Relaxed structures: Ga4Al4P5As3

In Ga4Al4P5As3, every Al atom was replaced by In or Sb. Each began in the structure of Ga4Al4P5As3, and the atoms and the lattice relaxed within its symmetry.

Ga4Al4P5As3 (Pmm2), relaxed in GAM (VASP):
{"group": "Pmm2", "cell": {"a": 3.96, "b": 7.921, "c": 11.193}, "sites": [["Al", "2h", 0.5, 0.251, 0.7485], ["Al", "2h", 0.5, 0.2586, 0.2545], ["As", "1c", 0.5, 0, 0.3784], ["As", "2g", 0, 0.2524, 0.1236], ["Ga", "1a", 0, 0, 0.5108], ["Ga", "1a", 0, 0, 0.991], ["Ga", "1b", 0, 0.5, 0.5041], ["Ga", "1b", 0, 0.5, 0.9887], ["P", "1c", 0.5, 0, 0.8675], ["P", "1d", 0.5, 0.5, 0.3799], ["P", "1d", 0.5, 0.5, 0.8671], ["P", "2g", 0, 0.252, 0.6297]]}

Ga4Al4P5As3 (Pmm2), relaxed in WC (SIESTA):
{"group": "Pmm2", "cell": {"a": 3.939, "b": 7.878, "c": 11.128}, "sites": [["Al", "2h", 0.5, 0.2507, 0.7489], ["Al", "2h", 0.5, 0.2565, 0.2535], ["As", "1c", 0.5, 0, 0.3787], ["As", "2g", 0, 0.2519, 0.1228], ["Ga", "1a", 0, 0, 0.5092], ["Ga", "1a", 0, 0, 0.9927], ["Ga", "1b", 0, 0.5, 0.503], ["Ga", "1b", 0, 0.5, 0.9906], ["P", "1c", 0.5, 0, 0.87], ["P", "1d", 0.5, 0.5, 0.3799], ["P", "1d", 0.5, 0.5, 0.8697], ["P", "2g", 0, 0.2519, 0.6279]]}

Ga4In4P5As3 (Pmm2), relaxed in PBEsol (VASP):
{"group": "Pmm2", "cell": {"a": 4.042, "b": 8.1, "c": 11.542}, "sites": [["As", "1c", 0.5, 0, 0.389], ["As", "2g", 0, 0.2516, 0.1125], ["Ga", "1a", 0, 0, 0.5086], ["Ga", "1a", 0, 0, 0.9932], ["Ga", "1b", 0, 0.5, 0.5027], ["Ga", "1b", 0, 0.5, 0.9916], ["In", "2h", 0.5, 0.2507, 0.7489], ["In", "2h", 0.5, 0.2559, 0.2535], ["P", "1c", 0.5, 0, 0.8808], ["P", "1d", 0.5, 0.5, 0.3902], ["P", "1d", 0.5, 0.5, 0.8807], ["P", "2g", 0, 0.2517, 0.6168]]}

Ga4In4P5As3 (Pmm2), relaxed in GAM (VASP):
{"group": "Pmm2", "cell": {"a": 4.119, "b": 8.254, "c": 11.754}, "sites": [["As", "1c", 0.5, 0, 0.3896], ["As", "2g", 0, 0.2521, 0.1126], ["Ga", "1a", 0, 0, 0.5108], ["Ga", "1a", 0, 0, 0.991], ["Ga", "1b", 0, 0.5, 0.5037], ["Ga", "1b", 0, 0.5, 0.9893], ["In", "2h", 0.5, 0.2512, 0.7485], ["In", "2h", 0.5, 0.2575, 0.2546], ["P", "1c", 0.5, 0, 0.8782], ["P", "1d", 0.5, 0.5, 0.3906], ["P", "1d", 0.5, 0.5, 0.8782], ["P", "2g", 0, 0.252, 0.6186]]}

Ga4Sb4P5As3 (Pmm2), unstable to distortion according to a learned potential, relaxed in PBEsol (VASP):
{"group": "Pmm2", "cell": {"a": 3.858, "b": 10.531, "c": 8.37}, "sites": [["As", "1c", 0.5, 0, 0.3157], ["As", "2g", 0, 0.2666, 0.0849], ["Ga", "1a", 0, 0, 0.0392], ["Ga", "1a", 0, 0, 0.5117], ["Ga", "1b", 0, 0.5, 0.5547], ["Ga", "1b", 0, 0.5, 0.9912], ["P", "1c", 0.5, 0, 0.8629], ["P", "1d", 0.5, 0.5, 0.3794], ["P", "1d", 0.5, 0.5, 0.8118], ["P", "2g", 0, 0.2354, 0.5852], ["Sb", "2h", 0.5, 0.2433, 0.7908], ["Sb", "2h", 0.5, 0.2618, 0.3058]]}

Ga4Sb4P5As3 (Pmm2), unstable to distortion according to a learned potential, relaxed in GAM (VASP) (doubtful: it relaxed to a cell whose proportions differ from the given one's by over 8%):
{"group": "Pmm2", "cell": {"a": 3.939, "b": 10.311, "c": 9.877}, "sites": [["As", "1c", 0.5, 0, 0.3517], ["As", "2g", 0, 0.2698, 0.0951], ["Ga", "1a", 0, 0, 0.0174], ["Ga", "1a", 0, 0, 0.5118], ["Ga", "1b", 0, 0.5, 0.5453], ["Ga", "1b", 0, 0.5, 0.9617], ["P", "1c", 0.5, 0, 0.8757], ["P", "1d", 0.5, 0.5, 0.3874], ["P", "1d", 0.5, 0.5, 0.8147], ["P", "2g", 0, 0.219, 0.6137], ["Sb", "2h", 0.5, 0.2365, 0.7789], ["Sb", "2h", 0.5, 0.2726, 0.2794]]}

Ga4Sb4P5As3 (Pmm2), unstable to distortion according to a learned potential, relaxed in WC (SIESTA):
{"group": "Pmm2", "cell": {"a": 3.892, "b": 10.627, "c": 8.495}, "sites": [["As", "1c", 0.5, 0, 0.3164], ["As", "2g", 0, 0.2677, 0.0852], ["Ga", "1a", 0, 0, 0.0399], ["Ga", "1a", 0, 0, 0.5108], ["Ga", "1b", 0, 0.5, 0.5558], ["Ga", "1b", 0, 0.5, 0.9899], ["P", "1c", 0.5, 0, 0.8656], ["P", "1d", 0.5, 0.5, 0.3816], ["P", "1d", 0.5, 0.5, 0.811], ["P", "2g", 0, 0.2334, 0.5854], ["Sb", "2h", 0.5, 0.2424, 0.7895], ["Sb", "2h", 0.5, 0.2624, 0.3044]]}

Ga4Sb4P5As3 (Pmm2), held on the lattice of Ga4Al4P5As3, relaxed in r2SCAN (VASP):
{"group": "Pmm2", "cell": {"a": 3.92, "b": 7.84, "c": 11.061}, "sites": [["As", "1c", 0.5, 0, 0.324], ["As", "2g", 0, 0.2949, 0.0987], ["Ga", "1a", 0, 0, 0.0602], ["Ga", "1a", 0, 0, 0.457], ["Ga", "1b", 0, 0.5, 0.5715], ["Ga", "1b", 0, 0.5, 0.9268], ["P", "1c", 0.5, 0, 0.9528], ["P", "1d", 0.5, 0.5, 0.464], ["P", "1d", 0.5, 0.5, 0.8034], ["P", "2g", 0, 0.2134, 0.6074], ["Sb", "2h", 0.5, 0.1785, 0.7518], ["Sb", "2h", 0.5, 0.3246, 0.2621]]}

Ga4Sb4P5As3 (Pmm2), held on the lattice of Ga4Al4P5As3, relaxed in PBEsol (VASP):
{"group": "Pmm2", "cell": {"a": 3.917, "b": 7.836, "c": 11.048}, "sites": [["As", "1c", 0.5, 0, 0.3152], ["As", "2g", 0, 0.3052, 0.0967], ["Ga", "1a", 0, 0, 0.076], ["Ga", "1a", 0, 0, 0.4505], ["Ga", "1b", 0, 0.5, 0.5827], ["Ga", "1b", 0, 0.5, 0.9142], ["P", "1c", 0.5, 0, 0.9602], ["P", "1d", 0.5, 0.5, 0.4671], ["P", "1d", 0.5, 0.5, 0.7888], ["P", "2g", 0, 0.2073, 0.6062], ["Sb", "2h", 0.5, 0.1779, 0.7554], ["Sb", "2h", 0.5, 0.3246, 0.2644]]}

Ga4Sb4P5As3 (Pmm2), held on the lattice of Ga4Al4P5As3, relaxed in GAM (VASP):
{"group": "Pmm2", "cell": {"a": 3.961, "b": 7.924, "c": 11.183}, "sites": [["As", "1c", 0.5, 0, 0.3356], ["As", "2g", 0, 0.2893, 0.1015], ["Ga", "1a", 0, 0, 0.046], ["Ga", "1a", 0, 0, 0.4696], ["Ga", "1b", 0, 0.5, 0.5588], ["Ga", "1b", 0, 0.5, 0.9321], ["P", "1c", 0.5, 0, 0.9413], ["P", "1d", 0.5, 0.5, 0.4548], ["P", "1d", 0.5, 0.5, 0.812], ["P", "2g", 0, 0.2199, 0.6138], ["Sb", "2h", 0.5, 0.1806, 0.749], ["Sb", "2h", 0.5, 0.3244, 0.2606]]}
